Relaxed structures: In2CS

Films of In2CS with (11-20) faces were cut to different thicknesses. Each has the bulk's composition, and bare surfaces. Indices refer to the conventional cell of the ordered crystal (P3m1). The in-plane lattice was held at the bulk's, and all atoms relaxed.

In2CS (P3m1), relaxed in PBEsol:
{"group": "P3m1", "cell": {"a": 3.79, "c": 6.619}, "sites": [["C", "1a", 0, 0, 0.8826], ["In", "1a", 0, 0, 0.5578], ["In", "1c", "2/3", "1/3", 0.9466], ["S", "1c", "2/3", "1/3", 0.3611]]}

The (11-20) surface of In2CS (P3m1), 3.8 Å film, relaxed in PBEsol:
8
Lattice="6.6185 0 0 0 6.5644 0 0 0 14.895" pbc="T T F"
C 0.878 5.558 6.362
S 4.344 1.094 6.459
In 2.908 5.7 6.89
In 0.157 0.777 7.235
In 0.157 4.059 7.66
In 2.908 2.418 8.005
S 4.344 4.376 8.436
C 0.878 2.276 8.533

The (11-20) surface of In2CS (P3m1), 5.7 Å film, relaxed in PBEsol:
12
Lattice="6.6185 0 0 0 6.5644 0 0 0 16.79" pbc="T T F"
S 4.28 1.183 6.353
C 0.798 5.381 6.392
In 2.86 5.714 6.621
In 0.174 0.832 6.822
C 0.882 2.226 8.395
In 3.084 2.161 8.395
In 0.394 4.379 8.395
S 4.274 4.399 8.395
In 0.174 0.832 9.968
In 2.86 5.714 10.169
S 4.28 1.183 10.437
C 0.798 5.381 10.398

The (11-20) surface of In2CS (P3m1), 7.6 Å film, relaxed in PBEsol:
16
Lattice="6.6185 0 0 0 6.5644 0 0 0 18.6849" pbc="T T F"
S 4.275 1.165 6.322
C 0.786 5.409 6.438
In 2.841 5.729 6.66
In 0.134 0.822 6.961
In 3.027 2.169 8.271
In 0.396 4.355 8.342
C 0.857 2.214 8.43
S 4.259 4.393 8.369
In 0.396 1.073 10.343
S 4.259 1.111 10.316
C 0.857 5.496 10.255
In 3.027 5.452 10.414
In 0.134 4.104 11.724
In 2.841 2.446 12.025
C 0.786 2.127 12.247
S 4.275 4.448 12.363
